Relaxed structures from a DFT study of vanadium (V, which isn't a vacancy) on Ti's site in TiO2 (I41/amd)

They can include metastable forms and reference structures, such as a clean host or a free molecule. Learned potentials proposed many of the starting structures, and made any amorphous part.

A periodic cell (O48Ti23V, charge +1), relaxed in DD-RSH-CAM:
72
Lattice="0 0 9.58 -7.5551 7.5551 0 -9.4438 -1.8888 4.79" pbc="T T T"
Ti -3.785 2.834 1.174
Ti -7.553 6.602 1.222
O -5.654 2.841 1.614
O -9.44 6.623 1.633
O -3.742 2.825 3.132
O -7.543 2.814 3.162
O -11.328 6.59 3.166
O -7.557 6.582 3.173
Ti -5.667 -0.949 3.59
Ti -9.45 2.838 3.584
Ti -5.665 2.835 3.588
Ti -9.449 6.606 3.597
O -5.638 0.946 4.012
O -1.869 0.934 4.022
O -13.216 4.721 4.022
O -5.648 4.718 4.021
O -9.439 0.946 4.102
O -9.437 4.684 4.055
O -9.449 -0.862 5.601
O -5.68 -0.941 5.557
O -9.447 2.75 5.605
O -13.216 2.83 5.557
O -5.68 2.829 5.552
O -9.451 6.6 5.568
V -9.437 0.949 5.986
Ti -5.653 0.942 5.965
Ti -1.887 0.946 5.989
Ti -13.22 4.721 5.988
Ti -9.444 4.733 6.011
Ti -5.667 4.719 5.988
O -11.25 0.947 6.377
O -7.639 0.948 6.37
O -3.788 0.946 6.405
O -15.113 4.737 6.419
O -11.328 4.716 6.418
O -7.559 4.718 6.423
O -9.441 0.938 7.874
O -5.703 0.942 7.92
O -1.898 0.951 7.954
O -13.221 4.716 7.954
O -9.441 4.74 7.964
O -5.67 4.732 7.956
Ti -11.341 0.942 8.381
Ti -7.553 0.943 8.39
Ti -3.785 0.942 8.377
Ti -15.106 4.72 8.385
Ti -11.338 4.722 8.385
Ti -7.553 4.725 8.388
O -7.565 -0.94 8.81
O -11.312 2.827 8.81
O -7.563 2.844 8.812
O -3.795 2.83 8.802
O -11.343 6.614 8.809
O -7.553 6.646 8.843
O -11.332 0.938 10.332
O -7.567 0.949 10.331
O -3.775 0.948 10.341
O -11.333 4.721 10.349
O -15.119 4.724 10.351
O -7.557 4.733 10.36
Ti -7.549 -0.951 10.78
Ti -11.337 2.835 10.774
Ti -7.551 2.834 10.78
Ti -11.329 6.611 10.778
O -9.448 -0.935 11.224
O -5.668 -0.936 11.205
O -13.219 2.833 11.205
O -9.44 2.834 11.224
O -7.56 -0.935 12.746
O -11.327 2.813 12.747
Ti -9.447 -0.952 13.17
Ti -13.225 2.839 13.17

A periodic cell (O48Ti23V, net moment 1 μB), relaxed in DD-RSH-CAM:
72
Lattice="0 0 9.58 -7.5551 7.5551 0 -9.4438 -1.8888 4.79" pbc="T T T"
Ti -3.769 2.836 1.19
Ti -7.557 6.629 1.205
O -5.676 2.837 1.629
O -9.452 6.613 1.628
O -7.554 2.818 3.168
O -3.771 2.83 3.16
O -11.33 6.608 3.163
O -7.554 6.603 3.166
Ti -5.662 -0.947 3.595
Ti -9.444 2.848 3.61
Ti -5.672 2.831 3.591
Ti -9.442 6.616 3.594
O -5.658 0.944 4.019
O -1.874 0.943 4.015
O -13.217 4.717 4.018
O -9.442 4.715 4.024
O -5.664 4.719 4.02
O -9.44 0.943 4.103
O -9.448 -0.953 5.573
O -5.668 -0.944 5.557
O -13.227 2.837 5.555
O -9.446 2.845 5.577
O -5.67 2.839 5.558
O -9.448 6.618 5.556
Ti -5.682 0.946 5.981
Ti -1.891 0.948 5.989
V -9.449 0.957 5.987
Ti -13.223 4.724 5.987
Ti -9.446 4.716 5.994
Ti -5.67 4.724 5.987
O -11.347 0.947 6.402
O -7.548 0.948 6.402
O -3.775 0.95 6.42
O -15.11 4.724 6.42
O -11.337 4.728 6.42
O -7.554 4.731 6.419
O -9.44 0.94 7.87
O -5.665 0.937 7.95
O -1.882 0.948 7.96
O -13.217 4.716 7.956
O -9.438 4.719 7.955
O -5.663 4.713 7.954
Ti -11.348 0.943 8.364
Ti -7.535 0.936 8.365
Ti -3.767 0.939 8.381
Ti -15.108 4.717 8.382
Ti -11.33 4.72 8.383
Ti -7.552 4.709 8.388
O -7.56 -0.945 8.805
O -11.315 2.826 8.806
O -7.557 2.826 8.803
O -3.775 2.828 8.81
O -11.324 6.607 8.808
O -7.547 6.611 8.815
O -11.332 0.947 10.335
O -7.567 0.946 10.334
O -3.786 0.942 10.348
O -15.115 4.729 10.349
O -11.338 4.719 10.348
O -7.561 4.719 10.346
Ti -7.561 -0.94 10.778
Ti -11.332 2.831 10.777
Ti -7.556 2.836 10.775
Ti -11.335 6.613 10.776
O -9.447 -0.935 11.221
O -5.674 -0.941 11.209
O -13.221 2.838 11.207
O -9.448 2.833 11.223
O -7.554 -0.938 12.749
O -11.326 2.815 12.749
Ti -9.438 -0.966 13.193
Ti -13.221 2.83 13.171

A periodic cell (O48Ti23V, charge -1, net moment 2 μB), relaxed in DD-RSH-CAM:
72
Lattice="0 0 9.58 -7.5551 7.5551 0 -9.4438 -1.8888 4.79" pbc="T T T"
Ti -3.771 2.833 1.204
Ti -7.554 6.637 1.18
O -5.685 2.834 1.636
O -9.445 6.617 1.621
O -7.565 2.833 3.168
O -3.807 2.833 3.189
O -11.334 6.614 3.162
O -7.553 6.622 3.163
Ti -5.663 -0.945 3.592
Ti -9.444 2.801 3.6
Ti -5.674 2.829 3.597
Ti -9.435 6.607 3.596
O -9.47 0.946 3.964
O -5.675 0.942 4.026
O -1.897 0.952 4.021
O -13.22 4.721 4.017
O -9.447 4.74 4.008
O -5.676 4.728 4.021
O -9.412 -0.981 5.542
O -9.415 2.872 5.541
O -5.652 -0.953 5.557
O -13.238 2.836 5.556
O -5.664 2.84 5.563
O -9.442 6.621 5.552
V -9.46 0.949 6.016
Ti -5.686 0.945 5.998
Ti -1.893 0.943 5.99
Ti -13.22 4.723 5.986
Ti -9.438 4.702 5.97
Ti -5.671 4.724 5.987
O -11.405 0.939 6.436
O -7.487 0.937 6.438
O -3.762 0.947 6.428
O -15.103 4.714 6.418
O -11.331 4.72 6.414
O -7.548 4.74 6.414
O -9.452 0.948 7.976
O -5.641 0.937 7.981
O -1.881 0.928 7.961
O -13.219 4.72 7.954
O -9.443 4.703 7.952
O -5.665 4.709 7.954
Ti -11.336 0.94 8.374
Ti -7.553 0.942 8.363
Ti -3.767 0.94 8.384
Ti -15.112 4.723 8.381
Ti -11.324 4.715 8.381
Ti -7.557 4.721 8.387
O -7.545 -0.945 8.808
O -11.341 2.835 8.811
O -7.544 2.826 8.807
O -3.763 2.834 8.814
O -11.315 6.604 8.81
O -7.551 6.594 8.8
O -15.108 4.724 10.347
O -11.337 4.721 10.347
O -7.559 4.712 10.342
O -11.342 0.948 10.358
O -7.555 0.94 10.353
O -3.795 0.936 10.351
Ti -7.562 -0.934 10.776
Ti -11.33 2.828 10.778
Ti -7.556 2.836 10.774
Ti -11.33 6.613 10.777
O -9.438 -0.943 11.202
O -5.665 -0.946 11.206
O -13.223 2.842 11.206
O -9.45 2.839 11.199
O -7.55 -0.95 12.743
O -11.34 2.843 12.744
Ti -9.44 -0.917 13.183
Ti -13.219 2.828 13.171
